Relaxed structures: LuTaSe4

Shear strain was applied to LuTaSe4 between [001] and [010]. The strain is the decrease of the right angle between them, in hundredths of a radian. Only the atoms relaxed in the strained cells.

LuTaSe4 (P2/c), +1.8% shear strain between [001] and [010], relaxed in r2SCAN (VASP):
{"group": "P-1", "cell": {"a": 6.473, "b": 6.726, "c": 6.946, "alpha": 88.97, "beta": 89.76, "gamma": 76.86}, "sites": [["Lu", "2i", 0.0018, 0.7512, 0.2451], ["Se", "2i", 0.2341, 0.3832, 0.078], ["Se", "2i", 0.2358, 0.8821, 0.9209], ["Se", "2i", 0.258, 0.007, 0.4305], ["Se", "2i", 0.2591, 0.5053, 0.5709], ["Ta", "2i", 0.4978, 0.2523, 0.3241]]}

LuTaSe4 (P2/c), +1.8% shear strain between [001] and [010], relaxed in PBEsol (GPAW):
{"group": "P-1", "cell": {"a": 6.425, "b": 6.672, "c": 6.82, "alpha": 88.97, "beta": 89.75, "gamma": 75.8}, "sites": [["Lu", "2i", 0.0023, 0.7496, 0.2458], ["Se", "2i", 0.2298, 0.875, 0.9239], ["Se", "2i", 0.2315, 0.3757, 0.0705], ["Se", "2i", 0.2535, 0.0111, 0.4313], ["Se", "2i", 0.2562, 0.5098, 0.5708], ["Ta", "2i", 0.4955, 0.2521, 0.3257]]}

LuTaSe4 (P2/c), +3.6% shear strain between [001] and [010], relaxed in r2SCAN (VASP):
{"group": "P-1", "cell": {"a": 6.473, "b": 6.727, "c": 6.947, "alpha": 87.94, "beta": 89.51, "gamma": 76.86}, "sites": [["Lu", "2i", 0.0039, 0.7506, 0.2447], ["Se", "2i", 0.2342, 0.3836, 0.0769], ["Se", "2i", 0.2362, 0.882, 0.9199], ["Se", "2i", 0.2573, 0.0077, 0.4308], ["Se", "2i", 0.2597, 0.5045, 0.5712], ["Ta", "2i", 0.4959, 0.2539, 0.3243]]}

LuTaSe4 (P2/c), +3.6% shear strain between [001] and [010], relaxed in PBEsol (GPAW):
{"group": "P-1", "cell": {"a": 6.426, "b": 6.673, "c": 6.821, "alpha": 87.94, "beta": 89.49, "gamma": 75.8}, "sites": [["Lu", "2i", 0.0042, 0.7493, 0.2456], ["Se", "2i", 0.2293, 0.8746, 0.9216], ["Se", "2i", 0.2325, 0.3763, 0.0679], ["Se", "2i", 0.2524, 0.0114, 0.4322], ["Se", "2i", 0.2573, 0.5093, 0.5715], ["Ta", "2i", 0.4914, 0.2539, 0.3261]]}

LuTaSe4 (P2/c), +5.4% shear strain between [001] and [010], relaxed in r2SCAN (VASP):
{"group": "P-1", "cell": {"a": 6.473, "b": 6.728, "c": 6.948, "alpha": 86.91, "beta": 89.27, "gamma": 76.86}, "sites": [["Lu", "2i", 0.0091, 0.7494, 0.2446], ["Se", "2i", 0.235, 0.3839, 0.0754], ["Se", "2i", 0.2365, 0.8828, 0.9186], ["Se", "2i", 0.2567, 0.0083, 0.4311], ["Se", "2i", 0.2606, 0.5031, 0.572], ["Ta", "2i", 0.4942, 0.2555, 0.3246]]}

LuTaSe4 (P2/c), +5.4% shear strain between [001] and [010], relaxed in PBEsol (GPAW):
{"group": "P-1", "cell": {"a": 6.426, "b": 6.674, "c": 6.822, "alpha": 86.91, "beta": 89.24, "gamma": 75.8}, "sites": [["Lu", "2i", 0.0054, 0.7492, 0.2451], ["Se", "2i", 0.2303, 0.8743, 0.9206], ["Se", "2i", 0.2324, 0.3769, 0.0664], ["Se", "2i", 0.2515, 0.0116, 0.4328], ["Se", "2i", 0.2581, 0.5088, 0.5719], ["Ta", "2i", 0.4884, 0.2558, 0.3266]]}
